Relaxed structures: TiMo

The crystal structure of TiMo was changed from Cmmm to CuPt type or CsCl type. The composition was held, and the atoms and the lattice relaxed within each structure's symmetry.

TiMo (Cmmm), relaxed in WC (GPAW):
{"group": "Cmmm", "cell": {"a": 3.14, "b": 4.628, "c": 4.258}, "sites": [["Mo", "2a", 0, 0, 0], ["Ti", "2c", 0, 0.5, 0.5]]}

TiMo (Cmmm), relaxed in optB88-vdW (CP2K):
{"group": "Cmmm", "cell": {"a": 3.164, "b": 4.704, "c": 4.264}, "sites": [["Mo", "2a", 0, 0, 0], ["Ti", "2c", 0, 0.5, 0.5]]}

TiMo (R-3m), unstable to distortion according to a learned potential, relaxed in LAK (VASP):
{"group": "R-3m", "cell": {"a": 3.078, "c": 12.453}, "sites": [["Mo", "3b", 0, 0, 0.5], ["Ti", "3a", 0, 0, 0]]}

TiMo (R-3m), unstable to distortion according to a learned potential, relaxed in optB88-vdW (CP2K):
{"group": "R-3m", "cell": {"a": 3.052, "c": 12.062}, "sites": [["Mo", "3b", 0, 0, 0.5], ["Ti", "3a", 0, 0, 0]]}

TiMo (Pm-3m), relaxed in WC (GPAW):
{"group": "Pm-3m", "cell": {"a": 3.131}, "sites": [["Mo", "1b", 0.5, 0.5, 0.5], ["Ti", "1a", 0, 0, 0]]}

TiMo (Pm-3m), relaxed in LAK (VASP):
{"group": "Pm-3m", "cell": {"a": 3.208}, "sites": [["Mo", "1b", 0.5, 0.5, 0.5], ["Ti", "1a", 0, 0, 0]]}
